Relaxed structures: Li2ScNbRh4

In Li2ScNbRh4, every Nb atom was replaced by Ti, V or Ta. Each began in the structure of Li2ScNbRh4, and the atoms and the lattice relaxed within its symmetry.

Li2ScNbRh4 (R-3m), relaxed in PBE (GPAW):
{"group": "R-3m", "cell": {"a": 4.376, "c": 21.326}, "sites": [["Li", "6c", 0, 0, 0.2492], ["Nb", "3a", 0, 0, 0], ["Rh", "6c", 0, 0, 0.122], ["Rh", "6c", 0, 0, 0.3723], ["Sc", "3b", 0, 0, 0.5]]}
